Relaxed structures: Ba2OsH6

One point defect at a time was put into Ba2OsH6: H vacancy; Ba vacancy; Os vacancy. The perfect cell has 36 atoms. Its lattice was held, and the atoms relaxed.

Ba2OsH6 (Fm-3m), relaxed in r2SCAN (VASP):
{"group": "Fm-3m", "cell": {"a": 8.052}, "sites": [["Ba", "8c", 0.25, 0.25, 0.25], ["H", "24e", 0, 0, 0.2155], ["Os", "4a", 0, 0, 0]]}

Ba2OsH6 (Fm-3m), relaxed in PBEsol (VASP):
{"group": "Fm-3m", "cell": {"a": 7.957}, "sites": [["Ba", "8c", 0.25, 0.25, 0.25], ["H", "24e", 0, 0, 0.2179], ["Os", "4a", 0, 0, 0]]}

A neutral H vacancy in Ba2OsH6 (Fm-3m), 36-atom cell, spin-polarized, relaxed in r2SCAN (VASP):
{"group": "P4mm", "cell": {"a": 8.052, "c": 8.052}, "sites": [["Ba", "4d", 0.2497, 0.2497, 0.2497], ["Ba", "4d", 0.2501, 0.2501, 0.75], ["H", "1a", 0, 0, 0.2156], ["H", "1a", 0, 0, 0.7847], ["H", "1b", 0.5, 0.5, 0.7867], ["H", "2c", 0, 0.5, 0.284], ["H", "2c", 0, 0.5, 0.7151], ["H", "4e", 0, 0.2155, 0], ["H", "4e", 0, 0.2845, 0.4996], ["H", "4f", 0.2156, 0.5, 0.4995], ["H", "4f", 0.2843, 0.5, 0.0013], ["Os", "1a", 0, 0, 0.0002], ["Os", "1b", 0.5, 0.5, 0.9973], ["Os", "2c", 0, 0.5, 0.4995]]}

A neutral H vacancy in Ba2OsH6 (Fm-3m), 36-atom cell, spin-polarized, relaxed in PBEsol (VASP):
{"group": "P4mm", "cell": {"a": 7.957, "c": 7.957}, "sites": [["Ba", "4d", 0.2499, 0.2499, 0.2498], ["Ba", "4d", 0.2501, 0.2501, 0.7501], ["H", "1a", 0, 0, 0.2182], ["H", "1a", 0, 0, 0.7825], ["H", "1b", 0.5, 0.5, 0.7844], ["H", "2c", 0, 0.5, 0.2817], ["H", "2c", 0, 0.5, 0.7175], ["H", "4e", 0, 0.2179, 0.0002], ["H", "4e", 0, 0.2821, 0.4996], ["H", "4f", 0.218, 0.5, 0.4996], ["H", "4f", 0.2819, 0.5, 0.0012], ["Os", "1a", 0, 0, 0.0005], ["Os", "1b", 0.5, 0.5, 0.997], ["Os", "2c", 0, 0.5, 0.4996]]}

A neutral Ba vacancy in Ba2OsH6 (Fm-3m), 36-atom cell, spin-polarized, relaxed in r2SCAN (VASP):
{"group": "P-43m", "cell": {"a": 8.052}, "sites": [["Ba", "1b", 0.5, 0.5, 0.5], ["Ba", "3c", 0, 0.5, 0.5], ["Ba", "3d", 0, 0, 0.5], ["H", "12i", 0.046, 0.2587, 0.7413], ["H", "12i", 0.2507, 0.2507, 0.5251], ["Os", "4e", 0.2594, 0.2594, 0.7406]]}

A neutral Ba vacancy in Ba2OsH6 (Fm-3m), 36-atom cell, spin-polarized, relaxed in PBEsol (VASP):
{"group": "P-43m", "cell": {"a": 7.957}, "sites": [["Ba", "1b", 0.5, 0.5, 0.5], ["Ba", "3c", 0, 0.5, 0.5], ["Ba", "3d", 0, 0, 0.5], ["H", "12i", 0.0458, 0.2554, 0.7446], ["H", "12i", 0.2484, 0.2484, 0.521], ["Os", "4e", 0.2614, 0.2614, 0.7386]]}

A neutral Os vacancy in Ba2OsH6 (Fm-3m), 36-atom cell, spin-polarized, relaxed in r2SCAN (VASP):
{"group": "Pm-3m", "cell": {"a": 8.052}, "sites": [["Ba", "8g", 0.2382, 0.2382, 0.2382], ["H", "6e", 0, 0, 0.27], ["H", "6f", 0.2151, 0.5, 0.5], ["H", "12h", 0, 0.286, 0.5], ["Os", "3c", 0, 0.5, 0.5]]}

A neutral Os vacancy in Ba2OsH6 (Fm-3m), 36-atom cell, spin-polarized, relaxed in PBEsol (VASP):
{"group": "Pm-3m", "cell": {"a": 7.957}, "sites": [["Ba", "8g", 0.2394, 0.2394, 0.2394], ["H", "6e", 0, 0, 0.269], ["H", "6f", 0.2176, 0.5, 0.5], ["H", "12h", 0, 0.2828, 0.5], ["Os", "3c", 0, 0.5, 0.5]]}
